Relaxed structures: Ag2TeSe4

In Ag2TeSe4, one Se atom in 16 (2-fold site) was replaced by P, As or Sb. All runs used one cell of 28 atoms, in which the atoms and the lattice relaxed.

Ag2TeSe4 (Pbam), relaxed in HSE06:
{"group": "Pbam", "cell": {"a": 5.862, "b": 14.924, "c": 3.994}, "sites": [["Ag", "4g", 0.0691, 0.274, 0], ["Se", "4g", 0.1454, 0.5514, 0], ["Se", "4h", 0.1386, 0.8269, 0.5], ["Te", "2b", 0, 0, 0.5]]}

P substituting for Se (2-fold site) in Ag2TeSe4 (Pbam), 1 in 16, relaxed in r2SCAN (doubtful: the cells may differ in a second way, such as a distortion that only some of them made, so their differences needn't come from the stated change):
28
Lattice="-6.1106 0.0112 -3.9251 6.1106 -0.0112 -3.9251 0.0284 -14.6428 0" pbc="T T T"
Se -0.858 -11.98 -5.888
Te 2.964 -7.19 -5.869
Se -2.21 -4.697 -5.93
Se 0.828 -2.586 -5.917
Te -0.027 -0.11 -5.946
Se 2.228 -9.989 -5.834
Se -3.885 -13.893 -3.925
Se 2.013 -13.916 -3.925
Ag -2.61 -11.312 -3.925
Ag 3.697 -11.096 -3.925
Ag -5.559 -10.682 -3.925
Ag 0.447 -10.66 -3.925
Se 5.758 -8.082 -3.925
Se -1.099 -8.036 -3.925
P -4.896 -6.587 -3.925
Se 0.604 -6.527 -3.925
Ag 5.956 -4.458 -3.925
Ag -0.473 -3.988 -3.925
Ag 2.581 -3.267 -3.925
Ag -3.439 -3.244 -3.925
Se -2.189 -0.757 -3.925
Se 3.726 -0.755 -3.925
Se -0.858 -11.98 -1.962
Se 2.228 -9.989 -2.017
Te 2.964 -7.19 -1.982
Se -2.21 -4.697 -1.92
Se 0.828 -2.586 -1.933
Te -0.027 -0.11 -1.904

P substituting for Se (2-fold site) in Ag2TeSe4 (Pbam), 1 in 16, relaxed in PBEsol:
28
Lattice="-5.9423 0.0122 -3.9057 5.9423 -0.0122 -3.9057 0.0306 -14.3919 0" pbc="T T T"
Se -0.966 -11.808 -5.863
Te 2.894 -7.146 -5.854
Se -2.016 -4.595 -5.889
Se 0.964 -2.572 -5.877
Te -0.016 -0.026 -5.86
Se 2.023 -9.792 -5.82
Se -3.865 -13.619 -3.906
Se 2.102 -13.626 -3.906
Ag -2.692 -11.122 -3.906
Ag 3.328 -11.071 -3.906
Ag -5.603 -10.466 -3.906
Ag 0.242 -10.411 -3.906
Se -1.014 -7.941 -3.906
Se 5.465 -7.928 -3.906
P -4.794 -6.447 -3.906
Se 0.728 -6.414 -3.906
Ag 5.875 -4.282 -3.906
Ag -0.328 -3.88 -3.906
Ag 2.641 -3.278 -3.906
Ag -3.227 -3.23 -3.906
Se 3.817 -0.77 -3.906
Se -2.104 -0.74 -3.906
Se 2.023 -9.792 -1.992
Te 2.894 -7.146 -1.957
Te -0.016 -0.026 -1.951
Se -0.966 -11.808 -1.949
Se -2.016 -4.595 -1.922
Se 0.964 -2.572 -1.934

P substituting for Se (2-fold site) in Ag2TeSe4 (Pbam), 1 in 16, relaxed in HSE06 (doubtful: the cells may differ in a second way, such as a distortion that only some of them made, so their differences needn't come from the stated change):
28
Lattice="-6.0756 0.0447 -3.9138 6.0756 -0.0447 -3.9138 0.1081 -14.8955 0" pbc="T T T"
Te -0.026 -0.154 -5.957
Te 2.921 -7.263 -5.866
Se -2.28 -4.784 -5.906
Se 0.735 -2.604 -5.917
Se -0.613 -12.181 -5.84
Se 2.418 -10.151 -5.845
Se 1.97 -14.264 -3.914
Se -3.767 -14.15 -3.914
Ag -2.404 -11.545 -3.914
Ag 3.922 -11.254 -3.914
Ag 0.818 -11.042 -3.914
Ag -5.332 -10.81 -3.914
Se 5.728 -8.279 -3.914
Se -1.264 -8.047 -3.914
P -4.902 -6.685 -3.914
Se 0.501 -6.609 -3.914
Ag 5.85 -4.61 -3.914
Ag -0.502 -4.081 -3.914
Ag 2.517 -3.284 -3.914
Ag -3.439 -3.196 -3.914
Se 3.631 -0.807 -3.914
Se -2.156 -0.748 -3.914
Se -0.613 -12.181 -1.988
Se 2.418 -10.151 -1.983
Te 2.921 -7.263 -1.962
Se -2.28 -4.784 -1.921
Se 0.735 -2.604 -1.91
Te -0.026 -0.154 -1.871

As substituting for Se (2-fold site) in Ag2TeSe4 (Pbam), 1 in 16, relaxed in r2SCAN (doubtful: the cells may differ in a second way, such as a distortion that only some of them made, so their differences needn't come from the stated change):
28
Lattice="-6.1177 0.0108 -3.9394 6.1177 -0.0108 -3.9394 0.0279 -14.632 0" pbc="T T T"
Te -0.02 -0.093 -5.959
Se -0.858 -11.985 -5.911
Te 2.999 -7.238 -5.872
Se -2.214 -4.704 -5.921
Se 0.853 -2.584 -5.927
Se 2.235 -10.001 -5.849
Se -3.885 -13.889 -3.939
Se 2.036 -13.898 -3.939
Ag -2.613 -11.32 -3.939
Ag 3.7 -11.114 -3.939
Ag -5.57 -10.664 -3.939
Ag 0.428 -10.641 -3.939
Se -1.077 -8.052 -3.939
Se 5.671 -8.125 -3.939
Se 0.639 -6.556 -3.939
As -4.929 -6.518 -3.939
Ag 5.777 -4.202 -3.939
Ag -0.434 -4.016 -3.939
Ag 2.627 -3.268 -3.939
Ag -3.45 -3.25 -3.939
Se -2.183 -0.758 -3.939
Se 3.753 -0.742 -3.939
Se -0.858 -11.985 -1.968
Se 2.235 -10.001 -2.029
Te 2.999 -7.238 -2.007
Se -2.214 -4.704 -1.957
Se 0.853 -2.584 -1.952
Te -0.02 -0.093 -1.92

As substituting for Se (2-fold site) in Ag2TeSe4 (Pbam), 1 in 16, relaxed in PBEsol:
28
Lattice="-5.9119 0.0142 -3.9326 5.9119 -0.0142 -3.9326 0.0354 -14.4377 0" pbc="T T T"
Se -0.953 -11.861 -5.906
Se 2.022 -9.836 -5.863
Te 2.91 -7.211 -5.902
Se -1.999 -4.625 -5.893
Se 0.977 -2.573 -5.905
Te -0.011 -0.012 -5.897
Se -3.827 -13.665 -3.933
Se 2.102 -13.67 -3.933
Ag -2.666 -11.163 -3.933
Ag 3.306 -11.128 -3.933
Ag -5.579 -10.492 -3.933
Ag 0.255 -10.472 -3.933
Se -0.959 -7.99 -3.933
Se 5.311 -8.009 -3.933
Se 0.792 -6.459 -3.933
As -4.823 -6.382 -3.933
Ag 5.675 -4.039 -3.933
Ag -0.278 -3.923 -3.933
Ag -3.225 -3.255 -3.933
Ag 2.676 -3.29 -3.933
Se -2.09 -0.755 -3.933
Se 3.813 -0.775 -3.933
Se -0.953 -11.861 -1.959
Se 2.022 -9.836 -2.002
Te 2.91 -7.211 -1.964
Se -1.999 -4.625 -1.972
Se 0.977 -2.573 -1.96
Te -0.011 -0.012 -1.969

As substituting for Se (2-fold site) in Ag2TeSe4 (Pbam), 1 in 16, relaxed in HSE06 (doubtful: the cells may differ in a second way, such as a distortion that only some of them made, so their differences needn't come from the stated change):
28
Lattice="-6.096 0.0457 -3.9214 6.096 -0.0457 -3.9214 0.1109 -14.8759 0" pbc="T T T"
Te -0.02 -0.14 -5.959
Se -0.611 -12.177 -5.85
Se 2.437 -10.157 -5.852
Se -2.293 -4.788 -5.892
Se 0.764 -2.596 -5.914
Te 2.97 -7.307 -5.847
Se 1.994 -14.235 -3.921
Se -3.773 -14.136 -3.921
Ag -2.412 -11.552 -3.921
Ag 3.947 -11.255 -3.921
Ag 0.826 -11.038 -3.921
Ag -5.353 -10.774 -3.921
Se 5.661 -8.319 -3.921
Se -1.26 -8.058 -3.921
As -4.941 -6.616 -3.921
Se 0.518 -6.634 -3.921
Ag 5.706 -4.363 -3.921
Ag -0.479 -4.095 -3.921
Ag 2.565 -3.291 -3.921
Ag -3.456 -3.201 -3.921
Se 3.657 -0.789 -3.921
Se -2.156 -0.746 -3.921
Se -0.611 -12.177 -1.992
Se 2.437 -10.157 -1.991
Te 2.97 -7.307 -1.996
Se -2.293 -4.788 -1.951
Se 0.764 -2.596 -1.929
Te -0.02 -0.14 -1.883

Sb substituting for Se (2-fold site) in Ag2TeSe4 (Pbam), 1 in 16, relaxed in r2SCAN (doubtful: the cells may differ in a second way, such as a distortion that only some of them made, so their differences needn't come from the stated change):
28
Lattice="-6.1556 0.0231 -3.9426 6.1556 -0.0231 -3.9426 0.0609 -14.6752 0" pbc="T T T"
Te -0.009 -0.082 -5.964
Se -0.809 -12.028 -5.918
Se -2.238 -4.709 -5.916
Se 0.863 -2.577 -5.931
Se 2.306 -10.057 -5.836
Te 3.059 -7.305 -5.842
Se -3.848 -13.922 -3.943
Se 2.082 -13.941 -3.943
Ag -2.573 -11.366 -3.943
Ag 3.792 -11.168 -3.943
Ag -5.507 -10.741 -3.943
Ag 0.456 -10.655 -3.943
Se 5.614 -8.329 -3.943
Se -1.065 -8.082 -3.943
Se 0.65 -6.584 -3.943
Sb -5.032 -6.456 -3.943
Ag -0.428 -4.039 -3.943
Ag 5.683 -4.028 -3.943
Ag 2.64 -3.269 -3.943
Ag -3.455 -3.221 -3.943
Se -2.177 -0.747 -3.943
Se 3.769 -0.738 -3.943
Se -0.809 -12.028 -1.968
Se 2.306 -10.057 -2.049
Te 3.059 -7.305 -2.043
Se -2.238 -4.709 -1.969
Se 0.863 -2.577 -1.955
Te -0.009 -0.082 -1.921

Sb substituting for Se (2-fold site) in Ag2TeSe4 (Pbam), 1 in 16, relaxed in PBEsol:
28
Lattice="-5.9488 0.0394 -3.9347 5.9488 -0.0394 -3.9347 0.0984 -14.479 0" pbc="T T T"
Se -0.885 -11.894 -5.912
Te 2.988 -7.273 -5.87
Se -2.022 -4.623 -5.886
Se 0.987 -2.556 -5.902
Te -0.002 -0.005 -5.897
Se 2.116 -9.906 -5.846
Se -3.769 -13.691 -3.935
Se 2.182 -13.725 -3.935
Ag -2.603 -11.208 -3.935
Ag 3.417 -11.195 -3.935
Ag -5.483 -10.567 -3.935
Ag 0.299 -10.474 -3.935
Se 5.29 -8.224 -3.935
Se -0.925 -8.01 -3.935
Se 0.828 -6.489 -3.935
Sb -4.896 -6.295 -3.935
Ag -0.262 -3.957 -3.935
Ag 5.604 -3.88 -3.935
Ag 2.683 -3.292 -3.935
Ag -3.246 -3.228 -3.935
Se 3.84 -0.78 -3.935
Se -2.094 -0.739 -3.935
Se -0.885 -11.894 -1.958
Se 2.116 -9.906 -2.023
Te 2.988 -7.273 -2
Se -2.022 -4.623 -1.983
Se 0.987 -2.556 -1.967
Te -0.002 -0.005 -1.972

Sb substituting for Se (2-fold site) in Ag2TeSe4 (Pbam), 1 in 16, relaxed in HSE06 (doubtful: the cells may differ in a second way, such as a distortion that only some of them made, so their differences needn't come from the stated change):
28
Lattice="-6.1513 0.0556 -3.9171 6.1513 -0.0556 -3.9171 0.1374 -14.8997 0" pbc="T T T"
Te -0.009 -0.129 -5.95
Se -2.322 -4.79 -5.88
Se 0.782 -2.589 -5.899
Se -0.563 -12.203 -5.841
Se 2.507 -10.198 -5.837
Te 3.043 -7.365 -5.795
Se 2.034 -14.258 -3.917
Se -3.756 -14.156 -3.917
Ag -2.391 -11.597 -3.917
Ag 4.049 -11.283 -3.917
Ag 0.881 -11.072 -3.917
Ag -5.335 -10.809 -3.917
Se 5.618 -8.476 -3.917
Se -1.27 -8.069 -3.917
Se 0.509 -6.65 -3.917
Sb -5.053 -6.539 -3.917
Ag 5.65 -4.194 -3.917
Ag -0.49 -4.103 -3.917
Ag 2.592 -3.293 -3.917
Ag -3.486 -3.187 -3.917
Se 3.677 -0.778 -3.917
Se -2.166 -0.738 -3.917
Se -0.563 -12.203 -1.993
Se 2.507 -10.198 -1.998
Te 3.043 -7.365 -2.039
Se -2.322 -4.79 -1.955
Se 0.782 -2.589 -1.936
Te -0.009 -0.129 -1.884
